Relaxed structures: InBi4Se7

One point defect at a time was put into InBi4Se7: Se vacancy (site 3 of 4); Bi vacancy (site 1 of 2); In interstitial. The perfect cell has 36 atoms. Its lattice was held, and the atoms relaxed.

A neutral Se vacancy (site 3 of 4) in InBi4Se7 (P-3m1), 36-atom cell, relaxed in r2SCAN+D3(BJ):
{"group": "P31m", "cell": {"a": 7.185, "c": 22.819}, "sites": [["Bi", "1a", 0, 0, 0.5788], ["Bi", "1a", 0, 0, 0.8424], ["Bi", "2b", "1/3", "2/3", 0.5825], ["Bi", "2b", "1/3", "2/3", 0.8428], ["Bi", "3c", 0, 0.3103, 0.4119], ["Bi", "3c", 0, 0.3335, 0.1612], ["In", "3c", 0, 0.6676, 0.0019], ["Se", "1a", 0, 0, 0.0746], ["Se", "2b", "1/3", "2/3", 0.0726], ["Se", "2b", "1/3", "2/3", 0.35], ["Se", "3c", 0, 0.3357, 0.9304], ["Se", "3c", 0, 0.3358, 0.6492], ["Se", "3c", 0, 0.6672, 0.4965], ["Se", "3c", 0, 0.6684, 0.7756], ["Se", "3c", 0, 0.6715, 0.2283]]}

A neutral Se vacancy (site 3 of 4) in InBi4Se7 (P-3m1), 36-atom cell, relaxed in rVV10:
{"group": "P31m", "cell": {"a": 7.358, "c": 22.603}, "sites": [["Bi", "1a", 0, 0, 0.5814], ["Bi", "1a", 0, 0, 0.838], ["Bi", "2b", "1/3", "2/3", 0.5847], ["Bi", "2b", "1/3", "2/3", 0.838], ["Bi", "3c", 0, 0.6664, 0.1652], ["Bi", "3c", 0, 0.6884, 0.4102], ["In", "3c", 0, 0.3327, 0.0016], ["Se", "1a", 0, 0, 0.0768], ["Se", "2b", "1/3", "2/3", 0.0751], ["Se", "2b", "1/3", "2/3", 0.3462], ["Se", "3c", 0, 0.3283, 0.234], ["Se", "3c", 0, 0.3321, 0.7691], ["Se", "3c", 0, 0.335, 0.4966], ["Se", "3c", 0, 0.665, 0.9272], ["Se", "3c", 0, 0.6654, 0.6534]]}

A neutral Bi vacancy (site 1 of 2) in InBi4Se7 (P-3m1), 36-atom cell, relaxed in r2SCAN+D3(BJ):
{"group": "P31m", "cell": {"a": 7.185, "c": 22.819}, "sites": [["Bi", "1a", 0, 0, 0.5836], ["Bi", "2b", "1/3", "2/3", 0.5845], ["Bi", "2b", "1/3", "2/3", 0.8288], ["Bi", "3c", 0, 0.3331, 0.1604], ["Bi", "3c", 0, 0.3333, 0.415], ["In", "3c", 0, 0.6653, 0.9988], ["Se", "1a", 0, 0, 0.0729], ["Se", "1a", 0, 0, 0.3463], ["Se", "2b", "1/3", "2/3", 0.0734], ["Se", "2b", "1/3", "2/3", 0.3464], ["Se", "3c", 0, 0.3315, 0.6514], ["Se", "3c", 0, 0.3326, 0.9424], ["Se", "3c", 0, 0.6583, 0.7721], ["Se", "3c", 0, 0.6655, 0.4975], ["Se", "3c", 0, 0.6667, 0.2271]]}

A neutral Bi vacancy (site 1 of 2) in InBi4Se7 (P-3m1), 36-atom cell, relaxed in rVV10:
{"group": "P31m", "cell": {"a": 7.358, "c": 22.603}, "sites": [["Bi", "1a", 0, 0, 0.5873], ["Bi", "2b", "1/3", "2/3", 0.5877], ["Bi", "2b", "1/3", "2/3", 0.8271], ["Bi", "3c", 0, 0.6666, 0.1623], ["Bi", "3c", 0, 0.6667, 0.4142], ["In", "3c", 0, 0.3348, 0.9963], ["Se", "1a", 0, 0, 0.0721], ["Se", "1a", 0, 0, 0.3434], ["Se", "2b", "1/3", "2/3", 0.0732], ["Se", "2b", "1/3", "2/3", 0.3435], ["Se", "3c", 0, 0.3334, 0.231], ["Se", "3c", 0, 0.3344, 0.4986], ["Se", "3c", 0, 0.335, 0.7696], ["Se", "3c", 0, 0.6664, 0.937], ["Se", "3c", 0, 0.6677, 0.6566]]}

A neutral In interstitial in InBi4Se7 (P-3m1), 36-atom cell, relaxed in r2SCAN+D3(BJ):
{"group": "P31m", "cell": {"a": 7.185, "c": 22.819}, "sites": [["Bi", "1a", 0, 0, 0.5636], ["Bi", "1a", 0, 0, 0.8636], ["Bi", "2b", "1/3", "2/3", 0.573], ["Bi", "2b", "1/3", "2/3", 0.8507], ["Bi", "3c", 0, 0.3326, 0.4044], ["Bi", "3c", 0, 0.3336, 0.1647], ["In", "1a", 0, 0, 0.7158], ["In", "3c", 0, 0.6674, 0.0102], ["Se", "1a", 0, 0, 0.0817], ["Se", "1a", 0, 0, 0.3378], ["Se", "2b", "1/3", "2/3", 0.0817], ["Se", "2b", "1/3", "2/3", 0.3382], ["Se", "3c", 0, 0.33, 0.6395], ["Se", "3c", 0, 0.3398, 0.9322], ["Se", "3c", 0, 0.6644, 0.4897], ["Se", "3c", 0, 0.667, 0.232], ["Se", "3c", 0, 0.6724, 0.7816]]}

A neutral In interstitial in InBi4Se7 (P-3m1), 36-atom cell, relaxed in rVV10:
{"group": "P31m", "cell": {"a": 7.358, "c": 22.603}, "sites": [["Bi", "1a", 0, 0, 0.5642], ["Bi", "1a", 0, 0, 0.8617], ["Bi", "2b", "1/3", "2/3", 0.5739], ["Bi", "2b", "1/3", "2/3", 0.8477], ["Bi", "3c", 0, 0.6665, 0.1676], ["Bi", "3c", 0, 0.667, 0.4031], ["In", "1a", 0, 0, 0.714], ["In", "3c", 0, 0.3331, 0.0105], ["Se", "1a", 0, 0, 0.084], ["Se", "1a", 0, 0, 0.3353], ["Se", "2b", "1/3", "2/3", 0.0844], ["Se", "2b", "1/3", "2/3", 0.3355], ["Se", "3c", 0, 0.3331, 0.2365], ["Se", "3c", 0, 0.3331, 0.4897], ["Se", "3c", 0, 0.3341, 0.7773], ["Se", "3c", 0, 0.661, 0.6421], ["Se", "3c", 0, 0.6619, 0.9301]]}
